Computed properties of Na2TlInBr4 (P2/m)

The starting structure is a calculated one from the Alexandria database (agm004775865).

The geometry is from HSE06 (our DFT code, 420 eV cutoff) under symmetry constraints. Values from r2SCAN (our DFT code) and the machine-learned potential MACE-MPA-0 follow a separate relaxation.

Computing times, on virtual CPUs of a shared AMD EPYC server
Method | k-points | One run
HSE06 (our DFT code) | 4×6×4 | 76 s on 2 CPUs
r2SCAN (our DFT code) | 4×6×4 | 70 s on 1 CPU
LAK (VASP) | 4×6×4 | not given
N12-SX (VASP) | 2×3×2 | not given
HSE06+BSE (VASP) | 4×6×4 | not given
MACE-MPA-0 | n/a | under 1 s on 1 CPU
One run is the wall time to compute the 8-atom cell from scratch, at fixed geometry with those k-points, plus any analysis of its bands, orbitals and charges, which differs between methods. The time of a method with +BSE in its name includes its semilocal bands and screening, but not the run whose gap it borrows.

Spin-orbit coupling is left out of the properties listed below, though the crystal holds Tl. The formation energy's elemental references include the Br2 molecule.

data_Na2TlInBr4
_symmetry_space_group_name_H-M 'P2/m'
_symmetry_Int_Tables_number 10
_cell_length_a 7.691
_cell_length_b 4.44
_cell_length_c 7.987
_cell_angle_alpha 90
_cell_angle_beta 108.72
_cell_angle_gamma 90
loop_
_atom_site_label
_atom_site_fract_x
_atom_site_fract_y
_atom_site_fract_z
Na1 0 0 0
Na2 0.5 0.5 0
Br1 0.738 0 0.2175
Br2 0.2404 0.5 0.2179
In1 0.5 0 0.5
Tl1 0 0.5 0.5

Na has 6 Br at 3.04 to 3.05 Å; Tl has 6 Br at 3.34 Å; In has 6 Br at 3.33 Å.

At 0 K, HSE06 finds no imaginary vibration at the zone centre, though N12 in the program VASP finds a vibration that is very soft or unstable.

Property | HSE06 | r2SCAN | MACE-MPA-0
Band gap (eV) | 3.29 | 2.73 | n/a
Formation energy (eV/atom) | −1.287 | −1.400 | −1.291
Volume per atom (Å³) | 32.29 | 31.35 | 33.18
Bulk modulus (GPa) | n/a | n/a | 17
Harmonic-mean hole mass (m_e) | n/a | 0.84 | n/a
Shear modulus (GPa) | n/a | n/a | 7

LDA in the program VASP disagrees on the volume per atom, giving 28.44 Å³. Local-orbital LDA in the program SIESTA disagrees on the volume per atom, giving 28.69 Å³. Excitons were added by the Bethe-Salpeter equation (HSE06+BSE, in VASP), on r2SCAN bands moved rigidly to the gap of HSE06. The equation's k-mesh and limited bands can put its refractive index 5% off, or 10% near the absorption edge. HSE06's gap is often 1 to 3 eV too narrow in a wide-gap crystal, and about 1 eV in a thin film, which puts the excitons too low by as much, and an index up to 15% too high. In HSE06+BSE, the mean refractive index at 589 nm is 2.31.